Trigonal InGaCrAlO6 from first principles

InGaCrAlO6 was built from In2CrAlO6 (R3) by replacing 50% of the In by Ga in an ordered pattern.

Structure relaxed by PBEsol in the program VASP. Also run on that structure: the hybrid HSE06 (our DFT code) and r2SCAN+SOC (VASP).

Computing times, on virtual CPUs of a shared AMD EPYC server
Method | k-points | One run
PBEsol (VASP) | 6×6×6 | not given
r2SCAN+SOC (VASP) | 6×6×6 | not given
r2SCAN (our DFT code) | 6×6×6 | 39 s on 1 CPU
OFR2 (VASP) | 6×6×6 | not given
HSE06 (our DFT code) | 3×3×3 | 44 s on 1 CPU
DD-RSH-CAM (our DFT code) | 3×3×3 | 71 s on 1 CPU
PBEsol+DMFT (w2dynamics) | 8×8×8 | not given
One run is the wall time to compute the 10-atom cell from scratch, at fixed geometry with those k-points, plus any analysis of its bands, orbitals and charges, which differs between methods. One run of DD-RSH-CAM (our DFT code) leaves out the run for its permittivity. DMFT's k-points and times are for primitive cells, which can have fewer atoms, and one run covers its bands and all the iterations of its loop.

Bulk InGaCrAlO6 was computed with parallel spins. At its relaxed geometry under PBEsol, one antiparallel start ends within 15 meV per magnetic atom, so the true order is left open.

{"space_group": "R3 (No. 146, hexagonal axes)", "abc_angstrom": [5.08, 5.08, 13.424], "angles": [90, 90, 120], "sites": [["O", "9b", 0.0266, 0.3382, 0.288], ["O", "9b", 0.3058, 0.2639, 0.1194], ["Al", "3a", 0, 0, 0.2189], ["Cr", "3a", 0, 0, 0.7132], ["Ga", "3a", 0, 0, 0.0093], ["In", "3a", 0, 0, 0.4993]]}

At 0 K, PBEsol finds no imaginary vibration at the zone centre. Its PBEsol energy of mixing from In2CrAlO6 and Ga2CrAlO6 in the R3 structure is +15 meV/atom.

Method | Band gap (eV) | Formation energy (eV/atom) | Spin moment per atom (μB) | Volume per atom (Å³)
PBEsol | 1.23 | −2.146 | 0.30 | 10.00
HSE06 | 3.94 | n/a | 0.30 | n/a
r2SCAN+SOC | 2.41 | n/a | 0.30 | n/a

In PBEsol the valence edge is mainly Cr d and O p. The hybrid DD-RSH-CAM in our DFT code disagrees on the band gap, giving 5.69 eV. Dynamical mean-field theory (PBEsol+DMFT in w2dynamics; U = 5.7 eV and J = 0.7 eV on Cr d; a static U of 8 eV on O p) describes the paramagnet at 600 K. Such results depend on U and J, and a gap is typically 0.6 eV off. The paramagnet is an insulator, whose gap is set by a wide band with few states. It has a gap of about 2.9 eV and unscreened d moments of up to 2.9 μB.